Relaxed structures: Ti6CN5

One point defect at a time was put into Ti6CN5: N vacancy (site 3 of 3); Ti vacancy (next to 2 C and 4 N). The perfect cell has 24 atoms. Its lattice was held, and the atoms relaxed.

A neutral N vacancy (site 3 of 3) in Ti6CN5 (P-1), 24-atom cell, relaxed in r2SCAN:
23
Lattice="1.7358 3.0005 -4.9091 1.7371 -3.001 -4.909 -7.806 -1.4987 0.0028" pbc="T T T"
Ti -0.845 -1.49 -8.582
N -2.293 -0.002 -8.181
Ti -3.73 -1.502 -7.708
Ti 1.205 0.003 -6.954
N -0.305 -1.505 -6.544
Ti -1.733 0.008 -6.147
N -3.181 -1.503 -5.723
N -3.174 1.501 -5.712
Ti -4.58 -2.958 -5.33
Ti -4.58 -0.05 -5.332
N 1.736 0 -4.909
Ti 0.247 -1.45 -4.484
Ti 0.247 1.459 -4.485
N -1.159 -3 -4.104
N -1.152 0.004 -4.092
Ti -2.6 -1.507 -3.668
N -4.028 0.006 -3.271
Ti -5.538 -1.502 -2.862
C 0.869 -1.5 -2.454
C 0.868 1.5 -2.455
Ti -0.603 0.003 -2.108
N -2.04 -1.497 -1.635
Ti -3.488 -0.01 -1.233

A neutral N vacancy (site 3 of 3) in Ti6CN5 (P-1), 24-atom cell, relaxed in PBEsol:
23
Lattice="1.7234 2.9805 -4.8748 1.7246 -2.9808 -4.8745 -7.752 -1.4887 0.0021" pbc="T T T"
Ti -0.843 -1.481 -8.524
N -2.28 -0.002 -8.125
Ti -3.702 -1.492 -7.653
Ti 1.188 0.003 -6.904
N -0.299 -1.495 -6.497
Ti -1.723 0.007 -6.102
N -3.161 -1.493 -5.685
N -3.157 1.491 -5.673
Ti -4.546 -2.935 -5.292
Ti -4.546 -0.052 -5.293
N 1.724 0 -4.875
Ti 0.242 -1.437 -4.454
Ti 0.242 1.446 -4.456
N -1.146 -2.98 -4.075
N -1.143 0.004 -4.062
Ti -2.581 -1.496 -3.645
N -4.005 0.006 -3.25
Ti -5.492 -1.492 -2.843
C 0.862 -1.49 -2.437
C 0.862 1.49 -2.437
Ti -0.602 0.003 -2.094
N -2.024 -1.487 -1.623
Ti -3.461 -0.008 -1.223

A neutral Ti vacancy (next to 2 C and 4 N) in Ti6CN5 (P-1), 24-atom cell, relaxed in r2SCAN:
23
Lattice="1.7358 3.0005 -4.9091 1.7371 -3.001 -4.909 -7.806 -1.4987 0.0028" pbc="T T T"
N -4.328 -1.499 -9.81
N -2.217 -0.052 -8.188
Ti -3.781 -1.498 -7.763
C 2.578 -1.471 -7.354
C 2.575 1.472 -7.356
Ti 1.125 0.009 -6.967
N -0.317 -1.502 -6.536
Ti -1.803 0.034 -6.178
N -3.188 -1.501 -5.723
N -3.137 1.502 -5.632
Ti -4.637 -2.991 -5.331
Ti -4.638 -0.005 -5.331
N 1.706 0 -4.992
Ti 0.337 -1.47 -4.452
Ti 0.356 1.47 -4.443
N -1.155 -2.992 -4.112
N -1.15 -0.008 -4.1
Ti -2.685 -1.499 -3.674
Ti -2.561 1.491 -3.665
N -3.95 0.052 -3.277
Ti -0.504 0.001 -2.05
N -2.065 -1.498 -1.643
Ti -3.519 -0.037 -1.259

A neutral Ti vacancy (next to 2 C and 4 N) in Ti6CN5 (P-1), 24-atom cell, relaxed in PBEsol:
23
Lattice="1.7234 2.9805 -4.8748 1.7246 -2.9808 -4.8745 -7.752 -1.4887 0.0021" pbc="T T T"
N -4.3 -1.489 -9.742
N -2.216 -0.045 -8.131
Ti -3.747 -1.489 -7.712
C 2.569 -1.47 -7.304
C 2.566 1.471 -7.306
Ti 1.119 0.007 -6.921
N -0.312 -1.49 -6.49
Ti -1.787 0.032 -6.131
N -3.167 -1.49 -5.684
N -3.124 1.493 -5.605
Ti -4.604 -2.971 -5.286
Ti -4.605 -0.005 -5.287
N 1.701 0 -4.945
Ti 0.329 -1.463 -4.43
Ti 0.345 1.462 -4.423
N -1.147 -2.972 -4.083
N -1.144 -0.008 -4.071
Ti -2.658 -1.488 -3.649
Ti -2.543 1.483 -3.64
N -3.937 0.045 -3.254
Ti -0.514 0 -2.034
N -2.044 -1.489 -1.63
Ti -3.493 -0.033 -1.247
